Computed properties of Ga10AlSbP12 (P1)

Ga10AlSbP12 was modelled from Ga5AlP6 (Cm; itself made from GaP by substitution) by replacing 50% of the Al by Sb in an ordered pattern.

PBEsol: plane-wave DFT (VASP), gave the structure
HSE06@PBE: hybrid DFT (GPAW), at the PBEsol geometry

Computing times, on virtual CPUs of a shared server
Method | k-points | One run
PBEsol (VASP) | 4×3×2 | not given
r2SCAN (GPAW) | 4×3×2 | 15 min on 8 CPUs
HSE06@PBE (GPAW) | 2×2×1 | 79 s on 4 CPUs
One run is the wall time to compute the 24-atom cell from scratch, at fixed geometry with those k-points, plus any analysis of its bands, orbitals and charges, which differs between methods.

The formation energy's elemental references include orthorhombic P.

Property | PBEsol | HSE06@PBE
Band gap (eV) | 0.26 | 0.74
Formation energy (eV/atom) | −0.308 | n/a
Volume per atom (Å³) | 20.61 | n/a

The tight-binding model GFN1-xTB disagrees on the volume per atom, giving 22.71 Å³.

At 0 K, the machine-learned potential PET-OMAD-S finds no imaginary vibration in a supercell of 48 atoms. Its PBEsol energy of mixing from Ga5AlP6 and Ga5SbP6 in the Cm structure is +12 meV/atom.

The crystal is triclinic (P1). Its primitive cell in fractional coordinates:
a, b, c = 6.729, 7.675, 10.426 Å; α, β, γ = 102.69°, 84.27°, 73.07°
Sb 0.4849 0.9747 0.1861
Al 0.5014 0.4277 0.1649
P 0.6347 0.9164 0.4035
P 0.6213 0.4256 0.3717
P 0.6295 0.2806 0.7033
P 0.6277 0.7671 0.7138
P 0.1316 0.1895 0.87
P 0.1285 0.6813 0.8718
P 0.622 0.6237 0.0492
P 0.6451 0.1331 0.0088
P 0.0813 0.0078 0.2065
P 0.1278 0.5036 0.2063
P 0.1274 0.8455 0.5448
P 0.129 0.3425 0.5358
Ga 0.0058 0 0.9875
Ga 0.9998 0.5056 0.0019
Ga 0.0001 0.8149 0.34
Ga 0.9934 0.3231 0.3325
Ga 0.5038 0.2445 0.5006
Ga 0.4978 0.7328 0.513
Ga 0.0016 0.1656 0.6654
Ga 0.0014 0.6592 0.6655
Ga 0.5032 0.093 0.8164
Ga 0.5008 0.5921 0.8408